Tetragonal GaB4As4Sb from first principles

This crystal was modelled from GaB4P4Sb (I-4; itself made from BP by substitution) by replacing P by As.

Method
Structure relaxed by HSE06 in the program VASP. Relaxed separately: r2SCAN (VASP) and the machine-learned potential PET-OMAD-S.

Computing times, on virtual CPUs of a shared Intel Xeon server
Method | k-points | One run
HSE06 (VASP) | 3×3×3 | not given
r2SCAN (VASP) | 6×6×6 | not given
GLLB-SC (GPAW) | 6×6×6 | 1.8 min on 2 CPUs
B3LYP (VASP) | 3×3×3 | not given
PET-OMAD-S | n/a | under 1 s on 1 CPU
One run is the wall time to compute the 10-atom cell from scratch, at fixed geometry with those k-points, plus any analysis of its bands, orbitals and charges, which differs between methods. Semilocal runs correct the energies, forces and stresses of HSE06 (VASP) for a coarse k-mesh, and a single run's time leaves them out.

Spin-orbit coupling is left out of the properties listed below, though the crystal holds Sb. The HSE06 k-mesh is coarse, which can put its gap about 0.05 eV off.

Structure
The crystal is tetragonal (I-4). Its primitive cell in extended XYZ format, in Å:
10
Lattice="-3.974 3.974 2.5295 3.974 -3.974 2.5295 3.974 3.974 -2.5295" pbc="T T T"
B 5.589 0.838 0.105
B 3.136 1.615 2.425
B 0.838 2.359 -0.105
B -1.615 3.136 2.634
As -0.875 1.702 3.962
As 4.849 2.272 1.432
As 2.272 3.099 -1.432
As 1.702 0.875 1.097
Ga 0 0 2.529
Sb 0 3.974 1.265

Ga has 4 As at 2.39 Å; B has 3 As at 2.09 to 2.10 and 1 Sb at 2.28 Å.

Stability
At 0 K, PET-OMAD-S finds no imaginary vibration in a supercell of 80 atoms.

Properties
Property | HSE06 | r2SCAN | PET-OMAD-S
Band gap (eV) | 1.60 | 1.18 | n/a
Formation energy (eV/atom) | −0.023 | −0.011 | 0.063
Volume per atom (Å³) | 15.98 | 16.14 | 15.93
Bulk modulus (GPa) | n/a | n/a | 111
Harmonic-mean electron mass (m_e) | 0.289 | 0.298 | n/a
Harmonic-mean hole mass (m_e) | 0.26 | 0.25 | n/a

In HSE06 the gap is indirect; the valence edge is mainly As p and B p. The hybrid B3LYP in the program VASP disagrees on the band gap, giving 2.16 eV.